Relaxed structures: Ga4PAs3

The amount of Ge in Ga4PAs3 was varied, by putting it in place of one As atom (site 1 of 3) in cells of 32 and 16 atoms. In each cell the atoms and the lattice relaxed.

Ga4PAs3 (Pm), relaxed in PBEsol (VASP):
{"group": "Pm", "cell": {"a": 6.511, "b": 3.952, "c": 6.841, "beta": 90.0}, "sites": [["As", "1a", 0.8726, 0, 0.8361], ["As", "1b", 0.3732, 0.5, 0.666], ["As", "1b", 0.8746, 0.5, 0.3303], ["Ga", "1a", 0.011, 0, 0.1668], ["Ga", "1a", 0.4959, 0, 0.8411], ["Ga", "1b", 0.4965, 0.5, 0.3259], ["Ga", "1b", 0.9969, 0.5, 0.6663], ["P", "1a", 0.3754, 0, 0.1676]]}

Ga4PAs3 (Pm), relaxed in WC (GPAW):
{"group": "Pm", "cell": {"a": 6.546, "b": 3.974, "c": 6.88, "beta": 90.0}, "sites": [["As", "1a", 0.8727, 0, 0.8359], ["As", "1b", 0.3732, 0.5, 0.666], ["As", "1b", 0.8745, 0.5, 0.3305], ["Ga", "1a", 0.0101, 0, 0.1668], ["Ga", "1a", 0.4962, 0, 0.8404], ["Ga", "1b", 0.4968, 0.5, 0.3266], ["Ga", "1b", 0.9971, 0.5, 0.6663], ["P", "1a", 0.3754, 0, 0.1676]]}

Ge substituting for As (site 1 of 3) in Ga4PAs3 (Pm), 8.33% Ge, relaxed in PBEsol (VASP):
32
Lattice="-6.5385 0 -6.8357 6.5419 0 -6.8389 -6.5402 -7.8721 0.0016" pbc="T T T"
P -4.109 -3.94 -12.525
Ga 0.07 -0.01 -12.534
Ga -3.256 -5.904 -11.449
Ga -3.287 -1.979 -11.449
As -0.823 -1.989 -11.423
Ga -6.568 -5.904 -9.107
As -4.123 -5.904 -9.131
As -4.1 -1.967 -9.123
Ga -0.011 -1.979 -9.131
As 2.44 -1.969 -9.124
As -0.835 -3.948 -7.953
Ga -3.289 -7.863 -7.926
As -7.373 -3.919 -7.943
Ga -3.289 -3.945 -7.926
Ga -3.288 -0.003 -7.907
As -0.833 -0.017 -7.945
P -10.65 -7.868 -5.686
Ga -6.444 -7.83 -5.684
Ga -6.444 -3.979 -5.684
P -4.073 -3.927 -5.697
Ga 0.068 -3.926 -5.697
P 2.467 -0.009 -5.698
Ge -7.384 -5.904 -4.578
Ga -3.293 -5.904 -4.602
As -0.828 -5.904 -4.573
Ga -3.289 -1.957 -4.612
As -0.825 -1.947 -4.586
Ga -6.548 -5.904 -2.327
As -4.096 -5.904 -2.269
Ga -0.013 -1.957 -2.294
As -7.377 -7.861 -1.114
Ga -3.29 -3.933 -1.07

Ge substituting for As (site 1 of 3) in Ga4PAs3 (Pm), 16.7% Ge, relaxed in PBEsol (VASP):
16
Lattice="-6.5676 -3.9292 0.0026 6.5676 -3.9292 -0.0026 -0.0027 3.9292 6.8225" pbc="T T T"
P -4.114 -3.921 1.139
P 2.453 -3.938 1.136
Ga 0.094 -3.893 1.152
Ga 0.094 -0.036 1.152
As -0.831 -5.894 2.239
Ga -3.285 -1.965 2.225
Ga 3.261 -1.965 2.213
Ge -0.871 -1.965 2.263
As -4.156 -1.965 4.535
Ga 0.021 -1.965 4.513
As 2.468 -1.965 4.551
Ga -0.041 1.965 4.551
As -0.846 -3.908 5.716
Ga -3.306 -0.017 5.743
As -0.846 -0.021 5.716
Ga 3.262 0.017 5.74

Ge substituting for As (site 1 of 3) in Ga4PAs3 (Pm), 16.7% Ge, relaxed in WC (GPAW):
16
Lattice="-6.6068 -3.9513 0.0014 6.6068 -3.9513 -0.0014 -0.0014 3.9513 6.8633" pbc="T T T"
P 2.468 -3.96 1.143
P -4.138 -3.943 1.144
Ga 0.089 -3.915 1.159
Ga 0.089 -0.037 1.159
Ga -3.301 -1.976 2.243
Ga 3.283 -1.976 2.231
As -0.837 -5.927 2.255
Ge -0.876 -1.976 2.28
Ga 0.027 -1.976 4.539
As -4.183 -1.976 4.561
As 2.486 -1.976 4.578
Ga -0.042 1.976 4.58
As -0.85 -3.929 5.749
As -0.85 -0.022 5.749
Ga -3.322 -0.018 5.771
Ga 3.285 0.018 5.769
